Relaxed structures: CoNi2Si6

Biaxial strain was applied to CoNi2Si6 in the (001) plane. Positive strain is tensile. Indices refer to the conventional cell of the ordered crystal (Immm). On the cubic axes of the simpler crystal in which Co and Ni aren't told apart, (001) is of the type {110}. The atoms and the rest of the lattice relaxed, so that the only stress is the imposed one.

CoNi2Si6 (Immm), -0.5% biaxial strain in the (001) plane, relaxed in LDA (VASP):
{"group": "Immm", "cell": {"a": 3.741, "b": 5.295, "c": 11.3}, "sites": [["Co", "2a", 0, 0, 0], ["Ni", "4i", 0, 0, 0.3327], ["Si", "4h", 0, 0.2521, 0.5], ["Si", "8l", 0, 0.2481, 0.1651]]}

CoNi2Si6 (Immm), -1% biaxial strain in the (001) plane, relaxed in LDA (VASP):
{"group": "Immm", "cell": {"a": 3.722, "b": 5.269, "c": 11.345}, "sites": [["Co", "2a", 0, 0, 0], ["Ni", "4i", 0, 0, 0.3326], ["Si", "4h", 0, 0.2509, 0.5], ["Si", "8l", 0, 0.247, 0.1651]]}

CoNi2Si6 (Immm), -1.5% biaxial strain in the (001) plane, relaxed in LDA (VASP):
{"group": "Immm", "cell": {"a": 3.704, "b": 5.242, "c": 11.391}, "sites": [["Co", "2a", 0, 0, 0], ["Ni", "4i", 0, 0, 0.3325], ["Si", "4h", 0, 0.2496, 0.5], ["Si", "8l", 0, 0.246, 0.1651]]}

CoNi2Si6 (Immm), -1.5% biaxial strain in the (001) plane, other dimensions held, relaxed in LDA (VASP):
{"group": "Immm", "cell": {"a": 3.704, "b": 5.242, "c": 11.257}, "sites": [["Co", "2a", 0, 0, 0], ["Ni", "4i", 0, 0, 0.3326], ["Si", "4h", 0, 0.2511, 0.5], ["Si", "8l", 0, 0.2474, 0.1651]]}
